Relaxed structures: TaNbO5

Hydrostatic pressure was applied to TaNbO5. The atoms and the lattice relaxed at each pressure.

TaNbO5 (I4mm), at 2 GPa, relaxed in PBEsol (Quantum ESPRESSO):
{"group": "I4mm", "cell": {"a": 5.228, "c": 9.508}, "sites": [["Nb", "2a", 0, 0, 0.8025], ["O", "2a", 0, 0, 0.0001], ["O", "8c", 0.2495, 0.2495, 0.7501], ["Ta", "2a", 0, 0, 0.197]]}

TaNbO5 (I4mm), at 4 GPa, relaxed in PBEsol (Quantum ESPRESSO):
{"group": "I4mm", "cell": {"a": 5.218, "c": 9.418}, "sites": [["Nb", "2a", 0, 0, 0.8017], ["O", "2a", 0, 0, 0], ["O", "8c", 0.2495, 0.2495, 0.7501], ["Ta", "2a", 0, 0, 0.1978]]}

TaNbO5 (I4mm), at 6 GPa, relaxed in PBEsol (Quantum ESPRESSO):
{"group": "I4mm", "cell": {"a": 5.211, "c": 9.324}, "sites": [["Nb", "2a", 0, 0, 0.8008], ["O", "2a", 0, 0, 0], ["O", "8c", 0.2494, 0.2494, 0.7501], ["Ta", "2a", 0, 0, 0.1988]]}

TaNbO5 (I4mm), at 8 GPa, relaxed in PBEsol (Quantum ESPRESSO):
{"group": "I4mm", "cell": {"a": 5.207, "c": 9.223}, "sites": [["Nb", "2a", 0, 0, 0.7997], ["O", "2a", 0, 0, 0.9999], ["O", "8c", 0.2494, 0.2494, 0.7501], ["Ta", "2a", 0, 0, 0.2]]}
